Relaxed structures: Ti3WRu4

Films of Ti3WRu4 with (11-20) faces were cut to different thicknesses. Each has the bulk's composition, and bare surfaces. Indices refer to the conventional cell of the ordered crystal (R-3m). On the cubic axes of the simpler crystal in which Ti and W aren't told apart, (11-20) is of the type {110}. The in-plane lattice was held at the bulk's, and all atoms relaxed.

Ti3WRu4 (R-3m), relaxed in PBEsol:
{"group": "R-3m", "cell": {"a": 4.32, "c": 21.197}, "sites": [["Ru", "6c", 0, 0, 0.124], ["Ru", "6c", 0, 0, 0.3746], ["Ti", "3a", 0, 0, 0], ["Ti", "6c", 0, 0, 0.2492], ["W", "3b", 0, 0, 0.5]]}

The (11-20) surface of Ti3WRu4 (R-3m), 4.3 Å film, relaxed in r2SCAN:
16
Lattice="7.534 -0.0007 0 -2.5047 7.096 0 0 0 15.1598" pbc="T T F"
Ti 1.224 1.737 6.469
Ti -1.252 3.548 6.488
Ti 3.805 5.358 6.469
W 3.767 0 6.649
Ru 3.793 2.622 6.612
Ru 1.236 4.474 6.612
Ru 6.24 0.89 6.665
Ru -1.211 6.205 6.665
Ru 2.488 0.926 8.548
Ru 0.042 2.657 8.495
W 2.515 3.548 8.511
Ru 4.988 4.438 8.495
Ru 2.541 6.17 8.548
Ti 0 0 8.672
Ti 5.057 1.81 8.691
Ti -0.028 5.285 8.691

The (11-20) surface of Ti3WRu4 (R-3m), 4.3 Å film, relaxed in PBEsol:
16
Lattice="7.4927 0 0 -2.4903 7.0552 0 0 0 15.1598" pbc="T T F"
Ti 1.219 1.729 6.473
Ti -1.245 3.528 6.492
Ti 3.784 5.326 6.473
W 3.746 0 6.649
Ru 3.776 2.607 6.615
Ru 1.227 4.448 6.615
Ru 6.208 0.885 6.672
Ru -1.205 6.17 6.672
Ru 2.472 0.921 8.545
Ru 0.04 2.643 8.488
W 2.501 3.528 8.511
Ru 4.963 4.412 8.488
Ru 2.531 6.134 8.545
Ti 0 0 8.667
Ti 5.029 1.799 8.687
Ti -0.027 5.256 8.687

The (11-20) surface of Ti3WRu4 (R-3m), 6.5 Å film, relaxed in r2SCAN:
24
Lattice="7.534 -0.0007 0 -2.5047 7.096 0 0 0 17.3196" pbc="T T F"
Ti 1.232 1.752 6.392
Ti -1.252 3.548 6.433
Ti 3.798 5.343 6.392
W 3.767 0 6.537
Ru 6.235 0.874 6.63
Ru 3.761 2.626 6.632
Ru 1.268 4.47 6.632
Ru -1.205 6.221 6.63
Ti 0 0 8.66
Ru 2.522 0.888 8.66
Ti 5.062 1.815 8.66
Ru 0.039 2.643 8.66
W 2.515 3.548 8.66
Ru 4.99 4.452 8.66
Ti -0.032 5.281 8.66
Ru 2.507 6.207 8.66
Ru 6.235 0.874 10.69
Ru 3.761 2.626 10.687
Ru 1.268 4.47 10.687
Ru -1.205 6.221 10.69
W 3.767 0 10.783
Ti 1.232 1.752 10.928
Ti -1.252 3.548 10.887
Ti 3.798 5.343 10.928

The (11-20) surface of Ti3WRu4 (R-3m), 6.5 Å film, relaxed in PBEsol:
24
Lattice="7.4927 0 0 -2.4903 7.0552 0 0 0 17.3196" pbc="T T F"
Ti 1.229 1.746 6.415
Ti 3.774 5.309 6.415
Ti -1.245 3.528 6.453
W 3.746 0 6.557
Ru 6.209 0.874 6.638
Ru 3.749 2.617 6.637
Ru 1.254 4.438 6.637
Ru -1.207 6.181 6.638
Ti 0 0 8.66
Ru 2.5 0.886 8.66
Ti 5.034 1.804 8.66
Ru 0.034 2.628 8.66
W 2.501 3.528 8.66
Ru 4.968 4.427 8.66
Ti -0.031 5.251 8.66
Ru 2.502 6.17 8.66
Ru 6.209 0.874 10.681
Ru 3.749 2.617 10.682
Ru 1.254 4.438 10.682
Ru -1.207 6.181 10.681
W 3.746 0 10.763
Ti 1.229 1.746 10.904
Ti -1.245 3.528 10.867
Ti 3.774 5.309 10.904

The (11-20) surface of Ti3WRu4 (R-3m), 8.6 Å film, relaxed in r2SCAN:
32
Lattice="7.534 -0.0007 0 -2.5047 7.096 0 0 0 19.4795" pbc="T T F"
Ti 1.231 1.743 6.363
Ti -1.252 3.548 6.39
Ti 3.798 5.352 6.363
W 3.767 0 6.504
Ru 6.242 0.884 6.647
Ru 3.772 2.627 6.635
Ru 1.257 4.468 6.635
Ru -1.213 6.211 6.647
Ti 0 0 8.619
Ti 5.058 1.793 8.622
Ru 0.035 2.656 8.641
W 2.515 3.548 8.582
Ru 4.994 4.44 8.641
Ti -0.029 5.302 8.622
Ru 2.531 0.895 8.652
Ru 2.498 6.201 8.652
Ru 6.246 0.892 10.838
Ru 3.75 2.653 10.827
Ru 1.279 4.443 10.827
Ru -1.217 6.204 10.838
W 3.767 0 10.898
Ti 1.224 1.754 10.857
Ti -1.252 3.548 10.86
Ti 3.806 5.341 10.857
Ru 2.509 0.92 12.844
Ru 0.04 2.663 12.832
Ru 4.99 4.432 12.832
Ru 2.52 6.175 12.844
W 2.515 3.548 12.975
Ti 0 0 13.089
Ti 5.05 1.804 13.117
Ti -0.021 5.291 13.117

The (11-20) surface of Ti3WRu4 (R-3m), 8.6 Å film, relaxed in PBEsol:
32
Lattice="7.4927 0 0 -2.4903 7.0552 0 0 0 19.4795" pbc="T T F"
Ti 1.229 1.736 6.398
Ti -1.245 3.528 6.42
Ti 3.773 5.319 6.398
W 3.746 0 6.526
Ru 3.758 2.617 6.644
Ru 1.244 4.438 6.644
Ru 6.215 0.882 6.66
Ru -1.212 6.173 6.66
Ti 0 0 8.633
Ti 5.029 1.782 8.634
Ru 0.029 2.64 8.645
W 2.501 3.528 8.597
Ru 4.974 4.415 8.645
Ti -0.026 5.273 8.634
Ru 2.513 0.888 8.656
Ru 2.489 6.167 8.656
Ru 6.219 0.887 10.835
Ti 1.219 1.745 10.846
Ru 3.735 2.64 10.824
Ti -1.245 3.528 10.847
Ru 1.268 4.416 10.824
Ti 3.784 5.31 10.846
Ru -1.216 6.168 10.835
W 3.746 0 10.882
Ru 2.49 0.91 12.835
Ru 0.033 2.646 12.819
Ru 4.97 4.409 12.819
Ru 2.513 6.145 12.835
W 2.501 3.528 12.953
Ti 0 0 13.059
Ti 5.018 1.792 13.082
Ti -0.016 5.263 13.082

The (11-20) surface of Ti3WRu4 (R-3m), 10.8 Å film, relaxed in r2SCAN:
40
Lattice="7.534 -0.0007 0 -2.5047 7.096 0 0 0 21.6393" pbc="T T F"
Ti 1.227 1.745 6.346
Ti 3.803 5.351 6.346
Ti -1.252 3.548 6.384
W 3.767 0 6.505
Ru 6.247 0.886 6.642
Ru 3.776 2.633 6.63
Ru 1.253 4.462 6.63
Ru -1.218 6.209 6.642
Ti 0 0 8.61
Ti 5.056 1.797 8.603
Ru 0.029 2.656 8.649
W 2.515 3.548 8.566
Ru 5.001 4.439 8.649
Ti -0.026 5.298 8.603
Ru 2.528 0.895 8.659
Ru 2.501 6.201 8.659
W 3.767 0 10.82
Ru 6.262 0.882 10.82
Ti 1.238 1.783 10.82
Ru 3.755 2.655 10.82
Ti -1.252 3.548 10.82
Ru 1.274 4.441 10.82
Ti 3.791 5.312 10.82
Ru -1.232 6.213 10.82
Ti 0 0 13.029
Ru 2.528 0.895 12.98
Ti 5.056 1.797 13.037
Ru 0.029 2.656 12.99
Ru 5.001 4.439 12.99
Ti -0.026 5.298 13.037
Ru 2.501 6.201 12.98
W 2.515 3.548 13.073
Ru 6.247 0.886 14.997
Ru 3.776 2.633 15.01
Ru 1.253 4.462 15.01
Ru -1.218 6.209 14.997
W 3.767 0 15.134
Ti 1.227 1.745 15.293
Ti -1.252 3.548 15.256
Ti 3.803 5.351 15.293

The (11-20) surface of Ti3WRu4 (R-3m), 10.8 Å film, relaxed in PBEsol:
40
Lattice="7.4927 0 0 -2.4903 7.0552 0 0 0 21.6393" pbc="T T F"
Ti 1.225 1.739 6.386
Ti -1.245 3.528 6.423
Ti 3.777 5.316 6.386
W 3.746 0 6.528
Ru 3.757 2.619 6.643
Ru 1.245 4.437 6.643
Ru 6.216 0.879 6.661
Ru -1.214 6.176 6.661
Ti 0 0 8.631
Ti 5.025 1.786 8.622
W 2.501 3.528 8.592
Ti -0.022 5.269 8.622
Ru 2.508 0.888 8.667
Ru 0.022 2.641 8.657
Ru 4.981 4.414 8.657
Ru 2.494 6.167 8.667
W 3.746 0 10.82
Ru 6.233 0.879 10.82
Ti 1.23 1.773 10.82
Ru 3.737 2.643 10.82
Ti -1.245 3.528 10.82
Ru 1.265 4.413 10.82
Ti 3.772 5.282 10.82
Ru -1.23 6.176 10.82
Ti 0 0 13.008
Ru 2.508 0.888 12.972
Ti 5.025 1.786 13.017
Ru 0.022 2.641 12.983
W 2.501 3.528 13.048
Ru 4.981 4.414 12.983
Ti -0.022 5.269 13.017
Ru 2.494 6.167 12.972
Ru 6.216 0.879 14.978
Ru 3.757 2.619 14.996
Ru 1.245 4.437 14.996
Ru -1.214 6.176 14.978
W 3.746 0 15.111
Ti -1.245 3.528 15.216
Ti 1.225 1.739 15.253
Ti 3.777 5.316 15.253
